Relaxed structures: Sr2ZrTiO6

In Sr2ZrTiO6, every Sr atom was replaced by Ca, Ba or Pb. Each began in the structure of Sr2ZrTiO6, and the atoms and the lattice relaxed within its symmetry.

Ca2ZrTiO6 (P4/mmm), unstable to distortion according to a learned potential, relaxed in PBE (VASP):
{"group": "P4/mmm", "cell": {"a": 4.035, "c": 8.002}, "sites": [["Ca", "2g", 0, 0, 0.2307], ["O", "2e", 0, 0.5, 0.5], ["O", "2f", 0, 0.5, 0], ["O", "2h", 0.5, 0.5, 0.2377], ["Ti", "1c", 0.5, 0.5, 0], ["Zr", "1d", 0.5, 0.5, 0.5]]}

Ca2ZrTiO6 (P4/mmm), held on the lattice of Sr2ZrTiO6, relaxed in PBE (VASP):
{"group": "P4/mmm", "cell": {"a": 4.079, "c": 8.088}, "sites": [["Ca", "2g", 0, 0, 0.2293], ["O", "2e", 0, 0.5, 0.5], ["O", "2f", 0, 0.5, 0], ["O", "2h", 0.5, 0.5, 0.2371], ["Ti", "1c", 0.5, 0.5, 0], ["Zr", "1d", 0.5, 0.5, 0.5]]}
